Relaxed structures: Cu4MnTe4

In Cu4MnTe4, one Te atom in 16 was replaced by I or Bi. All runs used one cell of 36 atoms, in which the atoms and the lattice relaxed.

I substituting for Te in Cu4MnTe4 (I-42m), 1 in 16, spin-polarized, relaxed in PBEsol:
36
Lattice="5.8522 -5.8522 -0.0099 -5.8492 -5.8492 0 5.8608 -0.0116 -11.8534" pbc="T T T"
Cu 2.936 -5.867 -11.853
Cu 5.867 -2.936 -11.853
Te 4.322 -7.409 -10.37
Te 1.561 -4.298 -10.386
Te 7.409 -4.322 -10.37
Te 4.298 -1.561 -10.386
Cu -0.095 -5.754 -9.211
Cu 5.87 -5.87 -9.124
Cu 2.983 -8.832 -8.703
Cu 2.932 -2.932 -8.678
Te 4.483 -4.483 -7.455
Te 4.501 -10.351 -7.414
I 1.395 -7.244 -7.439
Te 7.245 -7.245 -7.436
Mn 2.999 -8.849 -5.885
Cu 5.865 -8.771 -5.935
Cu 8.771 -5.865 -5.935
Cu 2.986 -5.766 -5.869
Cu 5.766 -2.986 -5.869
Mn 2.937 -2.937 -5.936
Te 1.391 -10.328 -4.428
Te -1.39 -7.228 -4.413
Te 4.479 -7.24 -4.428
Te 1.379 -4.459 -4.413
Cu 2.922 -8.771 -3.176
Cu 2.934 -2.934 -3.176
Cu 5.862 -5.862 -2.75
Cu -0.009 -5.84 -2.741
Te 1.538 -7.387 -1.517
Te -1.546 -4.303 -1.486
Te 4.318 -4.318 -1.501
Te 1.553 -1.553 -1.49
Cu -0.001 -8.764 -0.02
Mn 0.001 -5.851 -0.006
Cu 2.915 -5.848 -0.02
Mn 0.013 -0.013 -0.017

I substituting for Te in Cu4MnTe4 (I-42m), 1 in 16, spin-polarized, relaxed in r2SCAN:
36
Lattice="5.9411 -5.9411 -0.0094 -5.9468 -5.9468 0 5.9535 -0.0067 -12.0409" pbc="T T T"
Te 4.387 -7.52 -10.528
Te 1.579 -4.359 -10.538
Te 7.52 -4.387 -10.528
Te 4.359 -1.579 -10.538
Cu -0.126 -5.821 -9.38
Cu 5.96 -5.96 -9.265
Cu 3.056 -9.003 -8.879
Cu 2.971 -2.971 -8.823
I 1.434 -7.381 -7.558
Te 7.351 -7.351 -7.565
Te 4.547 -4.547 -7.59
Te 4.57 -10.517 -7.532
Mn 3.042 -8.989 -5.975
Cu 0.017 -2.963 -6.021
Mn 2.98 -2.98 -6.024
Cu 2.963 -0.017 -6.021
Cu 3.071 -5.809 -5.921
Cu 5.809 -3.071 -5.921
Te 1.408 -10.497 -4.484
Te 4.55 -7.355 -4.484
Te -1.42 -7.341 -4.465
Te 1.394 -4.526 -4.465
Cu 2.963 -8.91 -3.227
Cu 2.971 -2.971 -3.222
Cu 5.951 -5.951 -2.792
Cu -0.013 -5.934 -2.788
Te 1.56 -7.507 -1.559
Te -1.577 -4.37 -1.524
Te 4.377 -4.377 -1.543
Te 1.577 -1.577 -1.519
Cu -0.008 -8.904 -0.029
Cu -2.978 -5.946 -0.001
Mn -0.001 -5.946 -0.012
Cu 2.957 -5.938 -0.029
Cu -0.001 -2.969 -0.001
Mn 0.008 -0.008 -0.019

Bi substituting for Te in Cu4MnTe4 (I-42m), 1 in 16, spin-polarized, relaxed in PBEsol:
36
Lattice="5.8495 -5.8495 0.0251 -5.8237 -5.8237 0 5.8113 0.0124 -11.8365" pbc="T T T"
Te 1.529 -4.256 -10.359
Te 4.256 -1.529 -10.359
Te 4.263 -7.359 -10.326
Te 7.359 -4.263 -10.326
Cu -0.076 -5.748 -9.157
Cu 5.839 -5.839 -9.1
Cu 2.898 -2.898 -8.651
Cu 2.962 -8.785 -8.635
Bi 1.328 -7.152 -7.413
Te 7.204 -7.204 -7.391
Te 4.45 -4.45 -7.43
Te 4.475 -10.299 -7.348
Mn 2.905 -8.729 -5.902
Cu 2.999 -5.814 -5.852
Cu 5.814 -2.999 -5.852
Cu 0.022 -2.914 -5.907
Mn 2.895 -2.895 -5.922
Cu 2.914 -0.022 -5.907
Te 1.416 -10.314 -4.39
Te -1.343 -7.206 -4.428
Te 4.49 -7.24 -4.39
Te 1.382 -4.481 -4.428
Cu 2.927 -2.927 -3.188
Cu 2.942 -8.766 -3.147
Cu 0.013 -5.837 -2.718
Cu 5.841 -5.841 -2.698
Te 1.555 -7.378 -1.474
Te -1.532 -4.292 -1.488
Te 4.291 -4.291 -1.479
Te 1.545 -1.545 -1.505
Cu 0.007 -8.749 0.019
Cu -2.913 -5.832 0
Mn 0.01 -5.834 0.012
Cu 2.925 -5.831 0.019
Mn 5.843 -5.843 0.01
Cu 0.008 -2.911 0

Bi substituting for Te in Cu4MnTe4 (I-42m), 1 in 16, spin-polarized, relaxed in r2SCAN:
36
Lattice="5.9484 -5.9484 0.0369 -5.9147 -5.9147 0 5.8942 0.0205 -11.983" pbc="T T T"
Cu 5.905 -8.87 -11.946
Cu 8.87 -5.905 -11.946
Te 1.545 -4.32 -10.47
Te 4.32 -1.545 -10.47
Te 4.32 -7.465 -10.427
Te 7.465 -4.32 -10.427
Cu -0.083 -5.832 -9.26
Cu 5.923 -5.923 -9.197
Cu 2.939 -2.939 -8.762
Cu 3.006 -8.92 -8.745
Te 7.314 -7.314 -7.49
Bi 1.333 -7.247 -7.521
Te 4.514 -4.514 -7.52
Te 4.543 -10.458 -7.447
Mn 2.946 -8.861 -5.965
Cu 0.021 -2.959 -5.981
Mn 2.923 -2.923 -5.998
Cu 2.959 -0.021 -5.981
Cu 3.049 -5.915 -5.915
Cu 5.915 -3.049 -5.915
Te -1.359 -7.321 -4.476
Te 1.406 -4.556 -4.476
Te 1.443 -10.483 -4.422
Te 4.568 -7.358 -4.422
Cu 2.994 -8.909 -3.168
Cu 2.986 -2.986 -3.217
Cu 0.019 -5.934 -2.754
Cu 5.94 -5.94 -2.726
Te 1.583 -7.498 -1.488
Te -1.554 -4.361 -1.523
Te 4.366 -4.366 -1.496
Te 1.574 -1.574 -1.543
Cu -2.954 -5.926 -0.002
Mn 0.006 -5.921 0.018
Mn 5.948 -5.948 0.015
Cu 0.011 -2.961 -0.002
